Computed properties of SrSbH (R3m)

SrSbH was modelled from SrPH (R3m) by replacing P by Sb.

How was it computed?
r2SCAN: meta-GGA DFT (VASP), gave the structure
HSE06: hybrid DFT (VASP), at the r2SCAN geometry

Computing times, on virtual CPUs of a shared Intel Xeon server
Method | k-points | One run
r2SCAN (VASP) | 7×7×7 | not given
GLLB-SC (GPAW) | 7×7×7 | 40 s on 2 CPUs
rMGGAC (VASP) | 7×7×7 | not given
HSE06 (VASP) | 4×4×4 | not given
B3PW91 (PySCF) | 4×4×4 | not given
RPA@r2SCAN (VASP) | n/a | not given
One run is the wall time to compute the 3-atom cell from scratch, at fixed geometry with those k-points, plus any analysis of its bands, orbitals and charges, which differs between methods. The RPA's time for a cell covers about twenty starts of its program, on the primitive cell and several k-meshes, which count as one run.

Spin-orbit coupling is left out of the gap, though the crystal holds Sb. A mobility here is the drift mobility that phonons alone allow, with no impurities, defects or alloy disorder; a Hall mobility can be 0.6 to 2 times that. It is from the Boltzmann equation at the r2SCAN geometry, with bands fitted to a separate HSE06 run and spin–orbit coupling added. The phonons and couplings are PBEsol's, as the program for them takes no meta-GGA. The phonons are adjusted to match the speeds of sound and zone-centre vibrations of r2SCAN (VASP), and PBEsol's permittivity is lowered by a rule tuned to measured ones. In tests with r2SCAN the mobility was 0.7 to 1.2 times the highest measured one for the purest crystals (Si, Ge, GaAs and InP). Across 33 crystals this ratio was typically 1.3, as it was with PBEsol, and between 0.8 and 5 in four cases out of five. A change of under about 10% can be numerical.

Where are the atoms?
The crystal is trigonal (R3m). Its primitive cell in extended XYZ format, in Å:
3
Lattice="2.5248 1.4577 3.6261 -2.5248 1.4577 3.6261 0 -2.9154 3.6261" pbc="T T T"
H 0 0 3.754
Sb 0 0 5.5
Sr 0 0 0.039

What does the calculation predict?
Band gap (eV): r2SCAN gives 0.61, HSE06 gives 0.88
Formation energy (eV/atom): r2SCAN gives −0.677
Volume per atom (Å³): r2SCAN gives 26.69
Electron mobility at 300 K (mean over directions), in cm²/(V s): r2SCAN gives 77.3

In r2SCAN the gap is indirect; the valence edge is mainly Sb p; the conduction edge is mainly Sr d and Sb p. Local-orbital PBEsol+D3 in the program SIESTA disagrees on the band gap, giving 0.08 eV. PBEsol in the program Quantum ESPRESSO disagrees on the band gap, giving 0.13 eV.

What is known of its stability?
At 0 K, r2SCAN finds no imaginary vibration at the zone centre. The RPA's numerical error is about 5 meV per atom in a crystal with a clear gap and 15 in one without, or at times three times that, so it doesn't resolve smaller differences. In RPA@r2SCAN (VASP), at the r2SCAN geometry, this crystal's formation energy from the elements is −0.633 eV/atom.